Relaxed structures: GeSi2

In GeSi2, every Ge atom was replaced by C or Sn. Each began in the structure of GeSi2, and the atoms and the lattice relaxed within its symmetry.

GeSi2 (I-4m2), relaxed in PBEsol (VASP):
{"group": "I-4m2", "cell": {"a": 3.892, "c": 16.506}, "sites": [["Ge", "4f", 0, 0.5, 0.0842], ["Si", "2a", 0, 0, 0], ["Si", "2d", 0, 0.5, 0.75], ["Si", "4e", 0, 0, 0.3312]]}

SnSi2 (I-4m2), held on the lattice of GeSi2, relaxed in PBEsol (VASP):
{"group": "I-4m2", "cell": {"a": 3.894, "c": 16.491}, "sites": [["Si", "2a", 0, 0, 0], ["Si", "2d", 0, 0.5, 0.75], ["Si", "4e", 0, 0, 0.3215], ["Sn", "4f", 0, 0.5, 0.0887]]}
